Relaxed structures: BeCdSe2

In BeCdSe2, a fraction x of the Cd atoms was replaced by Zn. Every composition used one cell of 8 atoms with 2 of these sites, and the atoms and the lattice relaxed.

BeCdSe2 (I-42d), relaxed in r2SCAN+D4:
{"group": "I-42d", "cell": {"a": 5.713, "c": 10.748}, "sites": [["Be", "4b", 0, 0, 0.5], ["Cd", "4a", 0, 0, 0], ["Se", "8d", 0.191, 0.75, 0.625]]}

Be2ZnCdSe4 (I-4), relaxed in PBEsol:
{"group": "I-4", "cell": {"a": 5.535, "c": 10.726}, "sites": [["Be", "2b", 0, 0, 0.5], ["Be", "2d", 0, 0.5, 0.75], ["Cd", "2a", 0, 0, 0], ["Se", "8g", 0.2048, 0.7627, 0.6305], ["Zn", "2c", 0, 0.5, 0.25]]}

Be2ZnCdSe4 (I-4), relaxed in r2SCAN+D4:
{"group": "I-4", "cell": {"a": 5.56, "c": 10.738}, "sites": [["Be", "2b", 0, 0, 0.5], ["Be", "2d", 0, 0.5, 0.75], ["Cd", "2a", 0, 0, 0], ["Se", "8g", 0.205, 0.7629, 0.6306], ["Zn", "2c", 0, 0.5, 0.25]]}

BeZnSe2 (I-42d), relaxed in r2SCAN+D4:
{"group": "I-42d", "cell": {"a": 5.414, "c": 10.669}, "sites": [["Be", "4b", 0, 0, 0.5], ["Se", "8d", 0.2184, 0.75, 0.625], ["Zn", "4a", 0, 0, 0]]}
